Relaxed structures: InGaAl2N4

In InGaAl2N4, one Ga atom in 4 was replaced by Sn or Hg. All runs used one cell of 32 atoms, in which the atoms and the lattice relaxed.

Sn substituting for Ga in InGaAl2N4 (Pm), 1 in 4, relaxed in PBEsol (VASP):
32
Lattice="-5.28 0 -5.6384 5.3154 0 -5.6712 5.2977 -6.492 -0.0164" pbc="T T T"
Sn 0.025 0 -10.322
N 2.02 -3.238 -10.231
Al 2.626 -4.848 -9.416
Al 2.705 -1.648 -9.422
N 4.563 -4.773 -9.333
N 7.212 -4.853 -7.754
N 1.912 -4.87 -7.706
N 1.915 -1.639 -7.737
Al 5.35 -4.838 -7.554
Al 0.053 -1.654 -7.538
N -0.437 -3.264 -6.604
In 2.686 -3.247 -6.604
N 4.86 -3.228 -6.621
In -2.567 0 -6.627
N -0.4 0 -6.626
In 2.626 0 -6.627
Ga 5.326 -3.269 -4.688
Ga 0.028 -3.223 -4.671
Ga 0.023 0 -4.661
N 2.003 -3.254 -4.577
N -3.17 0 -4.563
N 2.024 0 -4.566
N 4.612 -4.864 -3.761
Al 2.688 -4.844 -3.768
Al 2.608 -1.644 -3.761
N 4.545 -1.719 -3.679
N -0.685 -1.628 -3.744
N 1.894 -1.622 -2.051
Al 5.326 -4.852 -1.963
Al 0.028 -1.64 -1.947
N -0.506 0 -1.081
In 2.669 -3.245 -0.949

Hg substituting for Ga in InGaAl2N4 (Pm), 1 in 4, spin-polarized, relaxed in PBEsol (VASP):
32
Lattice="-5.2637 0 -5.6467 5.3061 0 -5.6862 5.2849 -6.4778 -0.0197" pbc="T T T"
Hg 0.033 0 -10.355
N 2.016 -3.227 -10.258
Al 2.629 -4.835 -9.43
Al 2.711 -1.645 -9.441
N 4.516 -4.66 -9.285
N 7.208 -4.838 -7.768
N 1.904 -4.855 -7.719
N 1.923 -1.64 -7.748
Al 5.339 -4.827 -7.582
Al 0.054 -1.651 -7.562
N -0.438 -3.261 -6.605
In 2.684 -3.245 -6.61
N 4.847 -3.217 -6.624
In -2.568 0 -6.641
N -0.397 0 -6.644
In 2.64 0 -6.629
Ga 0.025 -3.25 -4.679
Ga 5.31 -3.228 -4.699
Ga 0.013 0 -4.681
N 1.995 -3.25 -4.592
N -3.004 0 -4.578
N 2.012 0 -4.577
Al 2.69 -4.833 -3.775
N 4.618 -4.842 -3.788
N -0.667 -1.636 -3.768
Al 2.607 -1.643 -3.763
N 4.494 -1.818 -3.618
N 1.883 -1.623 -2.052
Al 5.301 -4.843 -1.978
Al 0.016 -1.635 -1.958
N -0.54 0 -1.213
In 2.663 -3.233 -0.944
